Relaxed structures: La2BiSbTe2

One point defect at a time was put into La2BiSbTe2: Bi-on-Te antisite; Bi-on-La antisite; Te interstitial. The perfect cell has 24 atoms. Its lattice was held, and the atoms relaxed.

La2BiSbTe2 (P-4m2), relaxed in r2SCAN:
{"group": "P-4m2", "cell": {"a": 4.461, "c": 9.739}, "sites": [["Bi", "1a", 0, 0, 0], ["La", "2g", 0, 0.5, 0.2826], ["Sb", "1b", 0.5, 0.5, 0], ["Te", "2g", 0, 0.5, 0.6279]]}

La2BiSbTe2 (P-4m2), relaxed in PBEsol:
{"group": "P-4m2", "cell": {"a": 4.41, "c": 9.477}, "sites": [["Bi", "1a", 0, 0, 0], ["La", "2g", 0, 0.5, 0.2823], ["Sb", "1b", 0.5, 0.5, 0], ["Te", "2g", 0, 0.5, 0.63]]}

La2BiSbTe2 (P-4m2), relaxed in r2SCAN+D3(BJ)-ATM:
{"group": "P-4m2", "cell": {"a": 4.442, "c": 9.673}, "sites": [["Bi", "1a", 0, 0, 0], ["La", "2g", 0, 0.5, 0.2822], ["Sb", "1b", 0.5, 0.5, 0], ["Te", "2g", 0, 0.5, 0.6282]]}

A neutral Bi-on-Te antisite in La2BiSbTe2 (P-4m2), 24-atom cell, spin-polarized, relaxed in r2SCAN:
24
Lattice="0 8.922 0 -8.922 0 0 4.461 4.461 9.7386" pbc="T T T"
Sb -6.698 2.231 0.003
Sb -2.224 2.231 0.003
La -4.461 2.231 2.749
La 0 2.231 2.667
La -4.461 6.692 2.734
La 0 6.692 2.748
Te -6.716 4.436 3.614
Te -2.206 4.436 3.614
Te -6.716 8.947 3.614
Te -2.206 8.947 3.614
Te -4.461 6.692 6.057
Te 0 6.692 6.117
Te -4.461 11.153 6.112
Bi 0 11.153 6.337
La -2.258 4.488 6.996
La 2.258 4.488 6.996
La -2.258 8.895 6.996
La 2.258 8.895 6.996
Bi -4.461 4.465 9.736
Bi 0 4.459 9.718
Bi -4.461 8.918 9.736
Bi 0 8.924 9.718
Sb -2.226 11.153 9.735
Sb 2.226 11.153 9.735

A neutral Bi-on-Te antisite in La2BiSbTe2 (P-4m2), 24-atom cell, spin-polarized, relaxed in PBEsol:
24
Lattice="0 8.8198 0 -8.8198 0 0 4.4099 4.4099 9.4767" pbc="T T T"
Bi 0 0.006 0.005
Sb -6.616 2.205 0.012
Sb -2.204 2.205 0.012
Bi 0 4.404 0.005
La 0 2.205 2.639
La -4.41 2.205 2.676
La -4.41 6.615 2.655
La 0 6.615 2.675
Te -6.63 4.395 3.495
Te -2.19 4.395 3.495
Te -6.63 8.835 3.495
Te -2.19 8.835 3.495
Te -4.41 6.615 5.921
Te 0 6.615 5.974
Te -4.41 11.025 5.971
Bi 0 11.025 6.131
La -2.229 4.434 6.806
La 2.229 4.434 6.806
La -2.229 8.796 6.806
La 2.229 8.796 6.806
Bi 0 4.41 9.454
Bi 0 8.82 9.454
Sb -2.211 11.025 9.465
Sb 2.211 11.025 9.465

A neutral Bi-on-Te antisite in La2BiSbTe2 (P-4m2), 24-atom cell, spin-polarized, relaxed in r2SCAN+D3(BJ)-ATM:
24
Lattice="0 8.8843 0 -8.8843 0 0 4.4422 4.4422 9.6735" pbc="T T T"
Sb -6.67 2.221 0.005
Sb -2.215 2.221 0.005
La -4.442 2.221 2.729
La 0 2.221 2.659
La -4.442 6.663 2.713
La 0 6.663 2.729
Te -6.685 4.42 3.588
Te -2.199 4.42 3.588
Te -6.685 8.907 3.588
Te -2.199 8.907 3.588
Te -4.442 6.663 6.021
Te 0 6.663 6.078
Te -4.442 11.105 6.074
Bi 0 11.105 6.28
La -2.248 4.468 6.95
La 2.248 4.468 6.95
La -2.248 8.859 6.95
La 2.248 8.859 6.95
Bi 0 4.442 9.652
Bi 4.442 4.445 9.672
Bi 0 8.885 9.652
Bi 4.442 8.881 9.672
Sb -2.217 11.105 9.668
Sb 2.217 11.105 9.668

A neutral Bi-on-La antisite in La2BiSbTe2 (P-4m2), 24-atom cell, relaxed in r2SCAN:
24
Lattice="0 8.922 0 -8.922 0 0 4.461 4.461 9.7386" pbc="T T T"
Bi 0 0.07 0.062
Bi 0 4.391 0.062
La -4.461 2.231 2.706
La -4.461 6.692 2.694
La 0 6.692 2.73
Bi 0 2.231 3.069
Te -6.7 4.444 3.639
Te -2.222 4.444 3.639
Te -6.7 8.939 3.639
Te -2.222 8.939 3.639
Te -4.461 6.692 6.053
Te 0 6.692 6.089
Te -4.461 11.153 6.097
Te 0 11.153 6.123
La -2.254 4.483 6.996
La 2.254 4.483 6.996
La -2.254 8.9 6.996
La 2.254 8.9 6.996
Sb -2.157 6.692 9.667
Sb 2.157 6.692 9.667
Bi 0 8.97 9.706
Sb -2.289 11.153 9.687
Sb 2.289 11.153 9.687
Bi 0 13.335 9.706

A neutral Bi-on-La antisite in La2BiSbTe2 (P-4m2), 24-atom cell, relaxed in PBEsol:
24
Lattice="0 8.8198 0 -8.8198 0 0 4.4099 4.4099 9.4767" pbc="T T T"
Bi 0 0.072 0.062
Bi 0 4.338 0.062
La -4.41 2.205 2.646
La -4.41 6.615 2.649
La 0 6.615 2.669
Bi 0 2.205 2.84
Te -6.624 4.393 3.527
Te -2.196 4.393 3.527
Te -6.624 8.837 3.527
Te -2.196 8.837 3.527
Te -4.41 6.615 5.928
Te 0 6.615 5.954
Te -4.41 11.025 5.96
Te 0 11.025 5.951
La -2.218 4.422 6.806
La 2.218 4.422 6.806
La -2.218 8.808 6.806
La 2.218 8.808 6.806
Sb -2.119 6.615 9.413
Sb 2.119 6.615 9.413
Sb -2.271 11.025 9.436
Sb 2.271 11.025 9.436
Bi 0 8.877 9.46
Bi 0 13.172 9.46

A neutral Bi-on-La antisite in La2BiSbTe2 (P-4m2), 24-atom cell, relaxed in r2SCAN+D3(BJ)-ATM:
24
Lattice="0 8.8843 0 -8.8843 0 0 4.4422 4.4422 9.6735" pbc="T T T"
Bi 0 0.068 0.061
Bi 0 4.374 0.061
La -4.442 2.221 2.69
La -4.442 6.663 2.679
La 0 6.663 2.713
Bi 0 2.221 3.02
Te -6.673 4.425 3.612
Te -2.212 4.425 3.612
Te -6.673 8.902 3.612
Te -2.212 8.902 3.612
Te -4.442 6.663 6.018
Te 0 6.663 6.052
Te -4.442 11.105 6.06
Te 0 11.105 6.078
La -2.243 4.462 6.95
La 2.243 4.462 6.95
La -2.243 8.864 6.95
La 2.243 8.864 6.95
Sb -2.151 6.663 9.609
Sb 2.151 6.663 9.609
Bi 0 8.932 9.642
Sb -2.279 11.105 9.625
Sb 2.279 11.105 9.625
Bi 0 13.279 9.642

A neutral Te interstitial in La2BiSbTe2 (P-4m2), 24-atom cell, relaxed in r2SCAN:
25
Lattice="0 8.922 0 -8.922 0 0 4.461 4.461 9.7386" pbc="T T T"
Bi -4.552 4.459 0.049
Bi -0.209 4.588 0.028
Bi -0.209 8.795 0.028
Bi -4.552 8.924 0.049
Sb -2.145 2.231 0.125
Sb -2.249 6.692 0.118
Sb -6.256 2.231 0.987
La -4.442 6.692 2.645
La 0.058 2.231 2.82
La 0.126 6.692 2.789
La -4.173 2.231 3.096
Te -2.117 4.534 3.595
Te -2.117 8.85 3.595
Te -6.621 4.475 3.699
Te -6.621 8.908 3.699
Te -4.617 6.692 5.859
Te 0.029 6.692 6.11
Te 0.15 11.153 6.111
Te -4.539 11.153 6.253
La -2.175 4.291 6.793
La -2.175 9.092 6.793
La 2.196 4.511 7.057
La 2.196 8.872 7.057
Te -3.06 6.692 8.354
Sb -2.151 11.153 9.678

A neutral Te interstitial in La2BiSbTe2 (P-4m2), 24-atom cell, relaxed in PBEsol:
25
Lattice="0 8.8198 0 -8.8198 0 0 4.4099 4.4099 9.4767" pbc="T T T"
Bi -4.489 4.394 0.036
Bi -0.14 4.49 0.027
Bi -0.14 8.74 0.027
Bi -4.489 8.835 0.036
Sb -2.181 2.205 0.098
Sb -2.219 6.615 0.06
Sb -6.243 2.205 1.104
La -4.398 6.615 2.562
La 0.151 6.615 2.694
La -0.005 2.205 2.767
La -4.056 2.205 3.023
Te -2.09 4.529 3.451
Te -2.09 8.7 3.451
Te -6.528 4.42 3.591
Te -6.528 8.81 3.591
Te -4.582 6.615 5.725
Te 0.008 6.615 5.943
Te 0.15 11.025 5.971
Te -4.531 11.025 6.117
La -2.17 4.206 6.598
La -2.17 9.023 6.598
La 2.154 4.466 6.883
La 2.154 8.764 6.883
Te -2.92 6.615 8.126
Sb -2.179 11.025 9.405

A neutral Te interstitial in La2BiSbTe2 (P-4m2), 24-atom cell, relaxed in r2SCAN+D3(BJ)-ATM:
25
Lattice="0 8.8843 0 -8.8843 0 0 4.4422 4.4422 9.6735" pbc="T T T"
Bi -4.525 4.435 0.045
Bi -0.193 4.566 0.031
Bi -0.193 8.761 0.031
Bi -4.525 8.891 0.045
Sb -2.155 2.221 0.118
Sb -2.239 6.663 0.105
Sb -6.236 2.221 0.996
La -4.424 6.663 2.621
La 0.05 2.221 2.801
La 0.133 6.663 2.769
La -4.145 2.221 3.073
Te -2.107 4.522 3.565
Te -2.107 8.805 3.565
Te -6.59 4.455 3.673
Te -6.59 8.872 3.673
Te -4.599 6.663 5.818
Te 0.023 6.663 6.074
Te 0.151 11.105 6.073
Te -4.527 11.105 6.216
La -2.168 4.267 6.751
La -2.168 9.059 6.751
La 2.185 4.494 7.015
La 2.185 8.833 7.015
Te -3.047 6.663 8.3
Sb -2.159 11.105 9.609
